Relaxed structures from a DFT study of interstitial Si in AlAs (F-43m)

They can include metastable forms and reference structures, such as a clean host or a free molecule. Learned potentials proposed many of the starting structures, and made any amorphous part.

A periodic cell (Al27As27Si, charge -2), relaxed in r2SCAN:
55
Lattice="-8.5181 0 8.5181 0 8.5181 8.5181 -8.5181 8.5181 0" pbc="T T T"
Al -0.03 0.034 0.004
Al -2.908 0.033 2.891
Al -2.894 5.651 2.87
Al -8.546 5.776 2.887
Al -8.548 11.35 2.885
As -4.32 4.244 4.301
As -7.129 7.169 4.307
As -9.98 9.946 4.322
Al -11.403 5.686 5.73
Al -5.729 5.698 5.704
Al -11.414 11.351 5.743
Al -8.569 14.152 5.725
Al -8.575 8.535 5.805
As -7.024 9.993 7.011
As -7.144 4.263 7.121
As -10.037 7.062 7.145
As -4.325 7.164 7.1
As -10.032 12.836 7.142
As -12.814 9.921 7.155
Al -8.408 11.565 8.389
Al -5.7 2.853 8.544
Al -2.909 5.775 8.529
Al -2.903 11.348 8.523
Al -5.746 14.154 8.549
Al -8.572 5.671 8.555
Al -5.81 8.529 8.554
Al -11.386 8.558 8.652
As -9.063 9.495 9.032
As -12.857 6.999 9.923
As -12.864 12.894 9.924
As -9.988 4.217 9.965
As -7.155 7.059 10.017
As -15.633 9.946 9.967
As -4.337 9.946 9.96
As -7.156 12.834 10.01
As -9.985 15.683 9.965
Si -10.801 9.537 10.785
Al -5.748 5.688 11.391
Al -14.166 8.508 11.359
Al -8.671 8.555 11.355
Al -5.758 11.35 11.393
Al -11.424 11.629 11.39
As -9.941 6.991 12.829
As -7.177 9.922 12.786
As -12.78 9.96 12.757
As -15.644 12.772 12.817
As -9.947 12.892 12.83
As -12.833 15.62 12.818
Al -11.377 8.505 14.136
Al -14.158 11.342 14.146
Al -5.733 8.534 14.227
Al -8.566 11.372 14.189
As -9.989 9.947 15.603
As -12.834 12.775 15.624
As -15.664 15.605 15.641

A periodic cell (Al64As64Si, charge +2), relaxed in r2SCAN:
129
Lattice="-11.3574 0 11.3574 0 11.3574 11.3574 -11.3574 11.3574 0" pbc="T T T"
Al -5.697 5.695 0.015
Al -8.488 8.485 0.018
Si -1.364 1.399 1.406
Al -5.702 2.861 2.868
Al -8.518 5.671 2.851
Al -2.867 5.692 2.871
Al -11.325 8.494 2.87
Al -5.676 8.514 2.852
Al -8.504 11.319 2.873
As -4.269 4.263 4.269
As -7.097 7.094 4.259
As -9.928 9.922 4.276
As -12.775 12.775 4.268
Al -5.696 0.01 5.698
Al -8.519 2.844 5.677
Al -2.868 2.865 5.702
Al -11.346 5.672 5.677
Al -5.69 5.684 5.692
Al -0.013 5.7 5.705
Al -14.18 8.495 5.699
Al -8.503 8.498 5.695
Al -2.849 8.514 5.678
Al -11.329 11.327 5.702
Al -5.676 11.341 5.678
Al -8.491 14.177 5.706
As -7.099 4.254 7.099
As -9.941 7.095 7.101
As -4.257 7.095 7.099
As -12.777 9.936 7.102
As -7.099 9.937 7.101
As -15.614 12.773 7.103
As -9.937 12.778 7.102
As -12.773 15.613 7.102
Al -8.486 0.011 8.487
Al -5.677 2.845 8.521
Al -11.326 2.863 8.498
Al -14.181 5.697 8.497
Al -8.505 5.687 8.506
Al -2.85 5.673 8.52
Al -17.025 8.521 8.524
Al -11.347 8.516 8.523
Al -5.692 8.5 8.507
Al -0.015 8.486 8.49
Al -8.519 11.344 8.523
Al -2.868 11.32 8.502
Al -14.192 11.358 8.526
Al -11.36 14.19 8.527
Al -5.696 14.178 8.5
Al -8.522 17.024 8.527
As -9.931 4.269 9.927
As -12.779 7.098 9.941
As -7.1 7.096 9.941
As -15.613 9.941 9.943
As -9.941 9.94 9.944
As -4.274 9.926 9.929
As -18.454 12.774 9.941
As -12.777 12.775 9.941
As -7.1 12.778 9.94
As -15.611 15.609 9.943
As -9.942 15.611 9.943
As -12.775 18.451 9.939
Al -8.501 2.868 11.324
Al -11.33 5.694 11.333
Al -5.676 5.673 11.347
Al -8.52 8.516 11.35
Al -2.869 8.495 11.325
Al -5.7 11.328 11.334
Al -14.193 8.521 11.362
Al -17.03 11.357 11.363
Al -11.36 11.357 11.363
Al -14.193 14.19 11.362
Al -8.525 14.19 11.362
Al -11.361 17.026 11.363
As -12.773 4.258 12.781
As -15.613 7.096 12.777
As -9.939 7.097 12.78
As -18.455 9.937 12.779
As -12.777 9.936 12.778
As -7.101 9.936 12.78
As -21.298 12.771 12.773
As -15.616 12.774 12.778
As -9.938 12.775 12.778
As -4.27 12.773 12.781
As -18.455 15.611 12.778
As -12.777 15.613 12.778
As -7.1 15.613 12.775
As -15.613 18.452 12.777
As -9.937 18.45 12.777
As -12.772 21.287 12.774
Al -8.489 5.703 14.182
Al -11.36 8.521 14.194
Al -5.696 8.496 14.182
Al -14.193 11.357 14.194
Al -8.524 11.357 14.194
Al -17.03 14.19 14.193
Al -11.361 14.189 14.194
Al -14.192 17.027 14.193
Al -22.615 14.306 14.315
Al -14.293 22.627 14.288
As -12.774 7.097 15.616
As -15.611 9.939 15.613
As -9.942 9.939 15.614
As -18.456 12.775 15.614
As -12.777 12.774 15.616
As -7.102 12.772 15.617
As -15.612 15.61 15.611
As -9.941 15.608 15.612
As -18.449 18.457 15.624
As -12.777 18.452 15.615
As -21.223 15.683 15.685
As -15.669 21.237 15.673
Al -8.521 8.522 17.028
Al -11.361 11.357 17.03
Al -14.193 14.189 17.029
Al -17.026 17.026 17.03
As -12.776 9.936 18.455
As -15.613 12.776 18.456
As -9.939 12.772 18.453
As -18.451 15.62 18.458
As -12.779 15.611 18.454
As -21.282 18.452 18.456
As -15.619 18.454 18.454
As -18.449 21.283 18.452
As -15.67 15.672 21.238
As -21.216 21.217 21.219
As -12.769 12.768 21.294
As -18.451 18.451 21.287
Al -14.298 14.283 22.629
Al -22.602 22.587 22.594

A periodic cell (Al64As64Si, charge +4), relaxed in r2SCAN:
129
Lattice="-11.3574 0 11.3574 0 11.3574 11.3574 -11.3574 11.3574 0" pbc="T T T"
Al -8.49 8.51 0.043
Al -0.007 2.851 2.846
Al -5.673 8.505 2.84
Al -8.487 11.31 2.844
Al -5.791 2.933 2.932
Al -11.255 8.398 2.952
Al -14.187 11.404 2.987
As -4.247 4.259 4.258
As -7.101 7.091 4.251
As -9.938 9.948 4.269
As -12.742 12.81 4.297
Al -5.698 5.666 5.673
Al -14.197 8.517 5.701
Al -8.519 8.489 5.678
Al -11.356 11.346 5.712
Al -17.039 11.359 5.697
Al -14.209 14.203 5.706
Al -8.524 14.197 5.677
As -7.103 4.246 7.092
As -9.95 7.091 7.091
As -4.25 7.086 7.085
As -12.782 9.935 7.101
As -7.115 9.96 7.079
As -15.616 12.769 7.098
As -9.945 12.786 7.093
As -12.769 15.618 7.089
Al -11.265 2.948 8.399
Al -5.797 8.409 8.407
Al -8.493 0.04 8.507
Al -5.673 2.836 8.507
Al -14.203 5.711 8.508
Al -8.526 5.667 8.491
Al -17.04 8.528 8.521
Al -11.365 8.512 8.512
Al -0.013 8.51 8.505
Al -8.56 11.348 8.506
Al -14.199 11.353 8.523
Al -11.369 14.191 8.519
Al -14.212 16.999 8.502
Al -8.525 17.037 8.517
As -9.946 4.263 9.948
As -12.787 7.105 9.93
As -7.119 7.078 9.95
As -15.619 9.937 9.932
As -9.958 9.937 9.928
As -4.286 9.926 9.916
As -18.436 12.773 9.932
As -12.781 12.774 9.93
As -7.141 12.808 9.894
As -15.617 15.604 9.933
As -9.944 15.617 9.925
As -12.751 18.412 9.899
Al -8.489 2.841 11.309
Al -11.36 5.712 11.342
Al -8.559 8.513 11.339
Al -5.868 11.359 11.341
Al -14.2 14.179 11.35
Al -17.041 17.003 11.342
Al -14.193 19.72 11.304
Al -14.197 2.995 11.393
Al -17.042 5.706 11.357
Al -14.202 8.525 11.351
Si -22.59 11.359 11.357
Al -17.02 11.352 11.353
Al -11.376 11.352 11.35
Al -2.925 11.35 11.353
Al -8.558 14.197 11.356
Al -11.36 16.997 11.36
As -7.11 15.622 12.744
As -12.723 21.338 12.726
As -12.748 4.298 12.803
As -15.617 7.101 12.771
As -9.945 7.098 12.775
As -18.435 9.934 12.778
As -12.785 9.934 12.769
As -7.135 9.908 12.791
As -21.291 12.757 12.758
As -15.62 12.773 12.77
As -9.956 12.773 12.765
As -4.283 12.783 12.775
As -18.473 15.607 12.775
As -12.784 15.602 12.768
As -15.625 18.444 12.784
As -9.94 18.437 12.761
Al -14.209 5.706 14.202
Al -8.522 5.684 14.187
Al -11.367 8.524 14.184
Al -5.688 8.509 14.197
Al -14.201 11.351 14.178
Al -8.556 11.36 14.187
Al -17.036 14.188 14.179
Al -11.365 14.188 14.186
Al -14.197 17.001 14.185
Al -8.519 17.02 14.207
As -12.77 7.096 15.611
As -15.62 9.937 15.603
As -9.944 9.934 15.608
As -7.113 12.748 15.618
As -18.473 12.786 15.6
As -12.787 12.774 15.597
As -21.288 15.615 15.605
As -15.634 15.617 15.604
As -9.947 15.607 15.609
As -12.811 18.441 15.619
As -18.462 18.459 15.611
As -15.621 21.279 15.617
Al -11.356 5.682 17.032
Al -14.213 8.504 16.998
Al -8.523 8.525 17.026
Al -17.043 11.348 16.998
Al -11.364 11.361 16.992
Al -14.201 14.194 16.992
Al -8.523 14.201 17.025
Al -17.041 17.04 17.026
Al -11.35 17.024 17.029
As -12.756 9.904 18.41
As -15.635 12.798 18.433
As -9.948 12.759 18.438
As -18.465 15.628 18.444
As -12.818 15.621 18.439
As -15.635 18.463 18.448
As -21.291 18.47 18.459
As -18.472 21.293 18.459
Al -14.202 11.315 19.71
Al -17.053 14.212 19.855
As -12.736 12.723 21.34
As -15.63 15.63 21.268
As -18.474 18.469 21.286
As -21.295 21.313 21.315

A periodic cell (Al64As64Si), relaxed in r2SCAN:
129
Lattice="-11.3574 0 11.3574 0 11.3574 11.3574 -11.3574 11.3574 0" pbc="T T T"
Al -2.656 2.666 0.06
Si -0.635 1.8 1.608
Al -5.688 8.495 2.834
Al -14.097 11.441 2.832
Al -8.55 11.351 2.804
Al -5.675 2.821 2.852
Al -2.87 5.657 2.919
Al -11.634 14.434 3.479
As -4.298 4.244 4.316
As -7.128 7.112 4.265
As -9.989 9.987 4.251
As -12.978 12.765 4.622
Al -5.709 11.345 5.644
Al -5.719 5.692 5.696
Al -14.189 8.507 5.683
Al -2.854 8.491 5.663
Al -8.551 8.552 5.663
Al -8.472 14.165 5.745
Al -11.356 17.046 5.736
Al -11.37 11.345 5.78
Al -14.344 14.237 5.892
As -7.117 4.256 7.112
As -9.951 7.115 7.082
As -4.272 7.093 7.105
As -7.11 9.938 7.093
As -9.926 12.775 7.147
As -12.787 9.899 7.151
As -15.7 12.74 7.207
As -12.785 15.638 7.161
Al -8.535 5.696 8.5
Al -5.688 8.518 8.518
Al -8.499 11.349 8.547
Al -8.485 16.999 8.536
Al -11.359 19.804 8.468
Al -11.357 8.492 8.553
Al -14.207 11.332 8.56
Al -17.076 14.195 8.56
Al -11.361 14.192 8.554
Al -14.214 17.053 8.558
As -9.968 4.265 9.891
As -7.104 7.094 9.934
As -4.252 9.932 9.925
As -18.451 12.738 9.926
As -12.771 7.065 9.964
As -15.613 9.896 9.971
As -9.93 9.928 9.954
As -12.78 12.763 9.96
As -7.071 12.769 9.953
As -15.629 15.614 9.956
As -9.923 15.603 9.959
As -12.774 18.458 9.957
Al -8.475 2.882 11.234
Al -8.484 19.816 11.343
Al -11.311 5.689 11.37
Al -5.681 5.686 11.365
Al -14.19 8.478 11.388
Al -8.494 8.522 11.368
Al -17.038 11.332 11.367
Al -11.352 11.342 11.373
Al -5.655 11.347 11.369
Al -14.202 14.19 11.369
Al -8.499 14.177 11.373
Al -11.351 17.026 11.365
Al -5.612 16.962 11.357
Al -14.194 19.883 11.365
As -21.119 12.586 12.403
As -12.732 21.304 12.748
As -12.745 4.326 12.829
As -15.609 7.058 12.806
As -9.912 7.104 12.788
As -18.466 9.912 12.776
As -12.773 9.918 12.789
As -7.069 9.927 12.788
As -15.62 12.761 12.778
As -9.926 12.759 12.787
As -4.253 12.767 12.796
As -18.467 15.602 12.758
As -12.772 15.606 12.781
As -7.08 15.602 12.787
As -9.927 18.444 12.78
As -15.609 18.458 12.78
Al -11.352 8.503 14.208
Al -14.198 11.34 14.198
Al -8.5 11.337 14.2
Al -17.044 14.185 14.184
Al -11.35 14.182 14.198
Al -19.848 17.04 14.183
Al -14.191 17.03 14.193
Al -8.511 17.022 14.196
Al -16.998 19.883 14.221
Al -11.354 19.871 14.182
As -12.766 7.076 15.631
As -15.628 9.92 15.606
As -9.916 9.909 15.617
As -18.491 12.774 15.586
As -12.768 12.755 15.611
As -7.081 12.751 15.624
As -15.615 15.601 15.599
As -9.929 15.603 15.614
As -18.42 18.435 15.616
As -12.772 18.458 15.605
As -15.55 21.314 15.598
As -21.192 15.688 15.745
Al -11.345 11.328 17.022
Al -14.194 14.179 17.016
Al -8.501 14.179 17.027
Al -17.009 17.014 17.047
Al -11.354 17.035 17.018
Al -19.851 19.842 17.033
Al -17.006 22.683 17.03
As -12.769 9.885 18.414
As -9.907 12.743 18.429
As -15.642 12.762 18.409
As -12.775 15.612 18.423
As -18.417 21.251 18.44
As -18.398 15.589 18.493
As -21.256 18.419 18.462
As -15.582 18.422 18.467
Al -14.225 11.302 19.773
Al -11.347 14.172 19.799
Al -19.847 22.67 19.841
Al -16.971 14.18 19.917
Al -14.181 16.985 19.9
Al -17.01 19.834 19.881
As -12.76 12.692 21.116
As -21.233 21.152 21.183
As -18.399 18.395 21.309
As -15.5 15.522 21.363
Al -11.328 11.22 22.481

A periodic cell (Al64As64Si, charge -2), relaxed in r2SCAN:
129
Lattice="-11.3574 0 11.3574 0 11.3574 11.3574 -11.3574 11.3574 0" pbc="T T T"
Al -0.027 0.091 0.089
Al -8.517 5.694 2.845
Al -5.705 2.857 2.858
Al -2.875 5.718 2.871
Al -11.343 8.556 2.852
Al -0.344 3.335 3.338
As -9.898 9.971 4.241
As -4.283 4.279 4.282
As -7.093 7.108 4.271
As -12.86 12.791 4.32
Al -8.515 2.843 5.697
Al -2.868 2.867 5.719
Al -11.356 5.68 5.683
Al -5.687 5.7 5.709
Al -8.524 8.539 5.678
Al -2.877 8.591 5.727
Al -11.352 11.37 5.653
Al -0.22 6.03 6.03
As -9.946 12.81 7.027
As -7.093 4.266 7.117
As -9.92 7.089 7.098
As -4.28 7.136 7.136
As -12.763 9.914 7.065
As -7.095 9.954 7.101
As -15.591 12.754 7.083
As -12.863 15.668 7.188
Al -11.357 8.499 8.509
Al -19.85 11.35 8.525
Al -14.162 11.335 8.497
Al -8.548 11.381 8.477
Al -16.959 14.201 8.471
Al -11.347 14.221 8.479
Al -11.341 2.851 8.558
Al -8.523 5.67 8.55
Al -2.878 5.724 8.592
Al -5.705 8.546 8.553
Al -2.849 11.411 8.566
Al -11.355 20.008 8.653
As -18.308 12.743 9.825
As -12.76 7.056 9.923
As -15.57 9.898 9.903
As -9.929 9.921 9.927
As -12.744 12.773 9.908
As -7.126 12.79 9.918
As -9.947 15.633 9.93
As -9.897 4.232 9.981
As -7.093 7.096 9.961
As -4.274 9.969 9.967
As -15.604 15.622 9.957
As -12.788 18.51 9.985
Al -19.853 8.521 11.35
Al -14.16 8.492 11.341
Al -16.978 11.319 11.328
Al -11.35 11.339 11.342
Al -19.693 14.132 11.272
Al -14.165 14.184 11.339
Al -8.534 14.204 11.348
Al -11.352 5.642 11.385
Al -8.545 8.472 11.388
Al -2.847 8.567 11.41
Al -5.729 11.365 11.366
Al -2.891 14.217 11.382
Al -16.976 17.059 11.37
Al -11.357 17.057 11.362
Si -20.874 12.468 12.475
As -18.312 9.818 12.746
As -18.344 15.623 12.725
As -12.872 4.317 12.797
As -9.944 7.026 12.818
As -15.593 7.085 12.758
As -12.745 9.908 12.776
As -7.124 9.918 12.79
As -15.567 12.75 12.752
As -9.942 12.773 12.773
As -4.308 12.787 12.789
As -12.77 15.62 12.776
As -7.112 15.628 12.774
As -15.603 18.49 12.806
As -9.934 18.477 12.782
As -12.798 21.341 12.825
Al -19.695 11.261 14.141
As -20.924 14.107 14.087
Al -16.965 8.466 14.208
Al -11.348 8.48 14.225
Al -14.167 11.338 14.188
Al -8.533 11.346 14.205
Al -2.891 11.38 14.223
Al -16.993 14.165 14.17
Al -11.354 14.196 14.198
Al -20.102 16.651 14.163
Al -14.194 17.037 14.205
Al -17.109 19.812 14.238
As -18.576 18.32 15.534
As -9.946 9.932 15.635
As -15.606 9.954 15.622
As -18.339 12.715 15.624
As -12.77 12.777 15.621
As -7.111 12.774 15.628
As -15.607 15.613 15.613
As -9.932 15.619 15.62
As -12.762 18.463 15.612
As -15.654 21.269 15.614
As -12.864 7.189 15.665
As -21.551 16.081 16.094
Al -20.095 14.156 16.654
Al -14.195 14.203 17.04
Al -17.107 17.008 17.006
Al -19.872 19.821 17.007
Al -14.215 19.857 17.028
Al -17.044 22.699 17.044
Al -16.982 11.362 17.064
Al -11.357 11.364 17.06
As -18.575 15.542 18.32
As -15.641 18.418 18.421
As -18.465 21.264 18.437
As -12.789 9.987 18.51
As -15.609 12.807 18.489
As -9.931 12.782 18.479
As -12.762 15.611 18.465
As -21.293 18.64 18.636
Al -17.112 14.24 19.813
Al -19.875 17.007 19.82
Al -14.214 17.025 19.862
Al -17.028 19.852 19.854
As -12.798 12.824 21.336
As -15.654 15.613 21.272
As -18.465 18.436 21.264
As -21.281 21.392 21.391
Al -17.044 17.043 22.702

A periodic cell (Al64As64Si, charge -1, atomic moments summing to 0.4 μB), relaxed in r2SCAN:
129
Lattice="-11.3574 0 11.3574 0 11.3574 11.3574 -11.3574 11.3574 0" pbc="T T T"
Al -5.68 5.681 0.005
Al -2.847 5.669 2.835
Al -5.69 8.499 2.834
Al -8.522 11.349 2.844
Al -11.371 14.177 2.841
Al -8.517 5.682 2.853
Al -11.362 8.516 2.853
Al -14.198 11.347 2.851
As -4.257 4.248 4.263
As -7.109 7.098 4.276
As -9.934 9.93 4.272
As -12.77 12.755 4.277
Al -5.68 5.669 5.679
Al -14.178 8.514 5.7
Al -8.533 8.511 5.724
Al -2.838 8.504 5.677
Al -17.023 11.348 5.682
Al -11.343 11.335 5.706
Al -14.193 14.183 5.683
As -6.979 9.97 6.954
As -7.091 4.242 7.099
As -9.982 7.035 7.086
As -4.266 7.097 7.099
As -12.746 9.915 7.13
As -15.595 12.754 7.109
As -9.937 12.826 7.076
As -12.774 15.616 7.095
Al -8.29 11.553 8.349
Al -8.522 5.66 8.514
Al -2.84 5.678 8.508
Al -17.026 8.514 8.512
Al -5.722 8.517 8.508
Al -14.162 11.336 8.538
Al -2.862 11.354 8.505
Al -17.028 14.176 8.511
Al -11.348 14.216 8.528
Al -11.386 8.451 8.59
As -9.043 9.484 9.094
As -9.947 4.232 9.929
As -12.874 6.963 9.891
As -15.604 9.929 9.938
As -4.283 9.936 9.924
As -18.454 12.763 9.933
As -12.786 12.819 9.941
As -15.596 15.594 9.922
As -9.941 15.648 9.936
As -12.786 18.464 9.934
As -7.046 7.011 9.957
As -7.069 12.851 9.973
Si -10.787 9.568 10.655
Al -8.526 2.824 11.349
Al -11.395 5.648 11.33
Al -14.158 8.5 11.332
Al -8.487 8.523 11.304
Al -2.857 8.523 11.35
Al -17.028 11.348 11.355
Al -0.012 11.349 11.357
Al -5.688 11.355 11.35
Al -14.198 14.207 11.358
Al -8.522 14.249 11.364
Al -2.85 14.177 11.362
Al -17.002 16.982 11.351
Al -11.367 17.052 11.364
Al -8.521 19.874 11.357
Al -11.5 11.557 11.591
As -9.967 7.1 12.73
As -12.789 4.237 12.782
As -15.61 7.099 12.768
As -18.458 9.936 12.775
As -7.118 9.951 12.759
As -21.303 12.763 12.776
As -15.632 12.794 12.773
As -4.263 12.76 12.784
As -9.906 12.874 12.843
As -18.474 15.617 12.763
As -12.786 15.632 12.783
As -7.09 15.629 12.795
As -15.627 18.455 12.77
As -9.94 18.46 12.785
As -12.785 21.286 12.779
As -12.898 9.962 12.865
Al -8.552 5.683 14.161
Al -11.381 8.535 14.162
Al -5.694 8.526 14.178
Al -14.261 11.373 14.239
Al -8.525 11.358 14.193
Al -17.058 14.213 14.176
Al -11.364 14.238 14.227
Al -5.677 14.186 14.202
Al -14.205 17.053 14.2
As -12.777 7.096 15.601
As -15.615 9.914 15.605
As -9.953 9.94 15.597
As -18.466 12.8 15.596
As -12.791 12.787 15.61
As -7.092 12.761 15.62
As -21.312 15.627 15.591
As -15.631 15.623 15.603
As -9.926 15.612 15.627
As -12.775 18.447 15.627
As -18.482 18.461 15.584
As -15.614 21.276 15.621
Al -16.978 11.386 16.946
Al -11.367 5.679 17.025
Al -8.527 8.525 17.017
Al -11.37 11.357 17.021
Al -19.889 14.227 17.006
Al -14.21 14.195 17.023
Al -8.509 14.181 17.039
Al -11.364 16.991 17.032
Al -17.053 17.054 17.009
As -12.786 9.94 18.449
As -15.628 12.79 18.441
As -9.944 12.763 18.448
As -18.465 15.633 18.435
As -12.797 15.582 18.44
As -15.625 18.441 18.444
As -21.302 18.464 18.442
As -18.456 21.286 18.448
Al -11.364 8.521 19.868
Al -8.518 11.348 19.867
Al -17.048 14.213 19.861
Al -11.37 14.18 19.868
Al -14.264 16.942 19.858
Al -19.876 17.052 19.863
As -12.792 12.762 21.289
As -15.657 15.577 21.307
As -18.455 18.461 21.292
As -21.3 21.293 21.292

A periodic cell (Al64As64Si, charge +1, atomic moments summing to 0.4 μB), relaxed in r2SCAN:
129
Lattice="-11.3574 0 11.3574 0 11.3574 11.3574 -11.3574 11.3574 0" pbc="T T T"
Al -2.828 2.833 0.007
Al -8.536 8.535 0.002
Al -0.011 2.833 2.837
Al -8.511 5.673 2.837
Al -2.866 5.667 2.823
Al -11.33 8.521 2.825
Al -5.689 8.513 2.839
Al -14.18 11.359 2.834
As -4.271 4.251 4.258
As -7.1 7.094 4.259
As -9.925 9.94 4.259
As -12.775 12.775 4.265
Al -8.508 2.825 5.683
Al -2.867 2.811 5.673
Al -0.112 5.638 5.656
Al -11.33 5.667 5.678
Al -5.685 5.672 5.68
Al -14.079 8.537 5.651
Al -8.512 8.516 5.681
Al -2.865 8.517 5.677
Al -11.33 11.374 5.675
Al -5.688 11.361 5.681
As -7.098 4.249 7.1
As -9.926 7.094 7.101
As -4.269 7.094 7.1
As -7.098 9.94 7.1
As -12.731 9.961 7.109
As -15.635 12.75 7.102
As -9.917 12.795 7.102
As -12.825 15.58 7.107
Al -11.329 2.811 8.528
Al -14.085 5.638 8.549
Al -8.511 5.672 8.521
Al -2.866 5.667 8.523
Al -16.867 8.52 8.547
Al -11.33 8.518 8.525
Al -5.683 8.516 8.52
Al -14.171 11.368 8.509
Al -8.507 11.362 8.519
Al -2.866 11.376 8.526
Al -17.045 14.182 8.518
Al -11.375 14.181 8.508
Al -8.651 17.016 8.537
Al -0.118 8.537 8.554
As -9.925 4.251 9.942
As -7.096 7.094 9.942
As -9.917 9.941 9.945
As -4.271 9.941 9.941
As -18.46 12.757 9.936
As -12.771 12.774 9.945
As -7.095 12.789 9.939
As -15.635 15.603 9.945
As -12.733 7.103 9.968
As -15.562 9.97 9.974
As -9.986 15.589 9.968
As -12.828 18.443 9.969
Al -5.671 17.012 11.346
Al -11.328 5.666 11.38
Al -14.176 8.5 11.375
Al -8.505 8.514 11.363
Al -2.866 8.521 11.376
Al -11.35 11.35 11.357
Al -17.039 11.359 11.368
Al -5.675 11.363 11.362
Al -0.014 11.358 11.366
Al -19.876 14.185 11.363
Al -14.2 14.191 11.356
Al -8.518 14.189 11.363
Al -17.043 17.031 11.364
Al -11.381 17.043 11.374
As -12.776 4.263 12.779
As -15.638 7.098 12.76
As -9.913 7.098 12.799
As -18.458 9.938 12.773
As -12.778 9.94 12.777
As -7.093 9.938 12.786
As -21.301 12.776 12.779
As -15.616 12.773 12.778
As -9.937 12.775 12.777
As -4.252 12.776 12.78
As -18.457 15.612 12.789
As -12.775 15.602 12.778
As -7.097 15.611 12.769
As -15.63 18.45 12.792
As -9.924 18.449 12.766
As -12.776 21.286 12.779
Al -11.382 8.499 14.178
Al -14.204 11.349 14.2
Al -19.877 11.361 14.195
Al -8.512 11.363 14.187
Al -17.035 14.185 14.191
Al -11.351 14.192 14.202
Al -5.677 14.186 14.194
Al -19.885 17.008 14.215
Al -14.169 17.043 14.181
Al -17.009 19.897 14.199
As -12.818 7.103 15.592
As -15.635 9.941 15.614
As -9.999 9.977 15.574
As -18.458 12.787 15.617
As -12.782 12.775 15.612
As -7.093 12.759 15.621
As -21.324 15.622 15.629
As -15.564 15.585 15.582
As -9.919 15.603 15.614
As -12.727 18.442 15.591
As -18.443 18.467 15.634
As -15.573 21.278 15.623
Al -8.708 8.532 17.007
Al -11.385 11.371 17.049
Al -19.885 14.207 17.019
Al -14.177 14.18 17.05
Al -16.888 17.009 17.02
Al -17.008 22.692 17.007
As -12.821 9.962 18.449
Si -18.463 18.572 18.415
As -9.917 12.748 18.456
As -15.637 12.796 18.455
As -18.456 15.647 18.453
As -12.729 15.58 18.451
As -21.498 18.444 18.469
As -15.416 18.444 18.452
As -18.454 21.274 18.453
Al -17.025 14.211 19.895
Al -19.901 22.688 19.908
As -12.778 12.775 21.294
As -15.588 15.624 21.29
As -18.464 18.465 21.279
As -21.334 21.275 21.295

A periodic cell (Al64As64Si, charge +3, atomic moments summing to 0.4 μB), relaxed in r2SCAN:
129
Lattice="-11.3574 0 11.3574 0 11.3574 11.3574 -11.3574 11.3574 0" pbc="T T T"
Al -8.489 8.513 0.035
Al -0.013 2.843 2.839
Al -5.67 8.511 2.843
Al -8.491 11.32 2.842
Al -5.783 2.921 2.932
Al -8.516 5.673 2.851
Al -11.267 8.438 2.913
Al -14.202 11.38 2.977
As -4.251 4.266 4.264
As -7.097 7.099 4.256
As -9.933 9.952 4.271
As -12.757 12.802 4.29
Al -8.515 2.851 5.672
Al -11.352 5.676 5.679
Al -5.689 5.677 5.677
Al -0.002 5.68 5.677
Al -14.193 8.515 5.702
Al -8.517 8.502 5.68
Al -17.045 11.36 5.705
Al -11.357 11.351 5.705
Al -14.209 14.205 5.702
Al -8.525 14.196 5.679
As -7.097 4.259 7.098
As -9.943 7.099 7.096
As -4.25 7.094 7.09
As -12.779 9.939 7.104
As -7.109 9.958 7.086
As -15.615 12.775 7.102
As -9.943 12.784 7.098
As -12.772 15.62 7.096
Al -11.251 2.91 8.438
Al -5.778 8.426 8.433
Al -8.485 0.04 8.504
Al -5.669 2.845 8.511
Al -14.191 5.697 8.514
Al -8.516 5.682 8.502
Al -17.032 8.523 8.523
Al -11.361 8.517 8.517
Al -0.012 8.52 8.514
Al -14.197 11.357 8.525
Al -8.549 11.35 8.513
Al -11.366 14.193 8.522
Al -14.208 17.012 8.509
Al -8.526 17.037 8.519
As -9.927 4.279 9.945
As -12.78 7.104 9.936
As -15.615 9.938 9.936
As -9.951 9.939 9.937
As -4.296 9.911 9.916
As -18.433 12.781 9.935
As -12.78 12.778 9.937
As -7.135 12.806 9.908
As -15.615 15.613 9.94
As -9.943 15.618 9.932
As -12.757 18.426 9.914
As -7.113 7.086 9.956
Al -8.488 2.851 11.315
Al -11.354 5.705 11.348
Si -22.6 11.362 11.347
Al -14.202 19.734 11.334
Al -14.196 2.96 11.381
Al -17.042 5.701 11.36
Al -14.197 8.525 11.356
Al -8.549 8.514 11.35
Al -17.017 11.358 11.356
Al -11.37 11.356 11.357
Al -5.848 11.36 11.357
Al -2.926 11.355 11.363
Al -14.196 14.189 11.356
Al -8.549 14.201 11.364
Al -17.044 17.009 11.352
Al -11.356 17.009 11.364
As -21.285 12.763 12.75
As -12.757 4.291 12.795
As -15.616 7.103 12.773
As -9.943 7.099 12.781
As -18.434 9.938 12.777
As -12.78 9.937 12.776
As -7.134 9.913 12.802
As -15.614 12.779 12.777
As -9.951 12.777 12.775
As -4.298 12.798 12.803
As -18.467 15.608 12.784
As -12.779 15.611 12.775
As -7.11 15.628 12.758
As -15.633 18.435 12.796
As -9.929 18.442 12.764
As -12.733 21.316 12.754
Al -14.208 5.701 14.202
Al -8.523 5.681 14.194
Al -11.364 8.522 14.192
Al -14.196 11.357 14.188
Al -8.549 11.364 14.201
Al -17.03 14.192 14.19
Al -11.359 14.196 14.195
Al -14.191 17.012 14.199
Al -17.046 19.867 14.208
As -12.773 7.098 15.615
As -15.616 9.942 15.61
As -9.943 9.933 15.616
As -18.47 12.785 15.605
As -12.779 12.778 15.608
As -7.114 12.759 15.63
As -21.296 15.609 15.605
As -15.622 15.617 15.616
As -9.943 15.618 15.615
As -18.463 18.454 15.62
As -12.795 18.457 15.616
As -15.633 21.278 15.639
Al -14.207 8.511 17.01
Al -8.524 8.521 17.035
Al -17.042 11.352 17.01
Al -11.352 11.367 17.007
Al -14.189 14.2 17.014
Al -17.037 17.038 17.034
As -12.757 9.919 18.421
As -15.631 12.799 18.438
As -9.923 12.769 18.433
As -18.465 15.625 18.449
As -12.789 15.614 18.457
As -21.297 18.468 18.465
As -15.622 18.455 18.456
As -18.467 21.288 18.465
Al -14.199 11.332 19.743
Al -17.049 14.211 19.863
As -12.726 12.758 21.308
As -15.629 15.631 21.276
As -18.469 18.466 21.288
As -21.279 21.322 21.307
